Relaxed structures: Nb5Si3

One point defect at a time was put into Nb5Si3: Si vacancy; Nb vacancy (15-fold site); Nb vacancy (8-fold site). The perfect cell has 32 atoms. Its lattice was held, and the atoms relaxed.

A neutral Si vacancy in Nb5Si3 (P63/mcm), 32-atom cell, relaxed in PBE (VASP):
{"group": "Amm2", "cell": {"a": 10.546, "b": 13.102, "c": 7.565}, "sites": [["Nb", "2a", 0, 0, 0.2593], ["Nb", "2b", 0.5, 0, 0.2416], ["Nb", "4c", 0.2711, 0, 0.77], ["Nb", "4d", 0, 0.1205, 0.8779], ["Nb", "4e", 0.5, 0.1286, 0.8672], ["Nb", "8f", 0.1232, 0.1598, 0.5027], ["Nb", "8f", 0.2448, 0.1238, 0.1202], ["Nb", "8f", 0.3742, 0.1672, 0.4988], ["Si", "2b", 0.5, 0, 0.5987], ["Si", "4c", 0.2505, 0, 0.3929], ["Si", "4d", 0, 0.1991, 0.198], ["Si", "4e", 0.5, 0.1952, 0.1927], ["Si", "8f", 0.2447, 0.1981, 0.8023]]}

A neutral Nb vacancy (15-fold site) in Nb5Si3 (P63/mcm), 32-atom cell, relaxed in PBE (VASP) (doubtful: the result may have an error that comes from the set-up or the analysis):
{"group": "Amm2", "cell": {"a": 10.546, "b": 13.102, "c": 7.565}, "sites": [["Nb", "2b", 0.5, 0, 0.74], ["Nb", "4c", 0.2365, 0, 0.2426], ["Nb", "4d", 0, 0.1292, 0.1398], ["Nb", "4e", 0.5, 0.1264, 0.119], ["Nb", "8f", 0.1245, 0.1692, 0.4992], ["Nb", "8f", 0.2558, 0.1217, 0.8782], ["Nb", "8f", 0.3757, 0.1658, 0.4978], ["Si", "2a", 0, 0, 0.4077], ["Si", "2b", 0.5, 0, 0.3853], ["Si", "4c", 0.2498, 0, 0.6058], ["Si", "4d", 0, 0.1832, 0.8074], ["Si", "4e", 0.5, 0.1974, 0.799], ["Si", "8f", 0.2523, 0.1978, 0.1973]]}
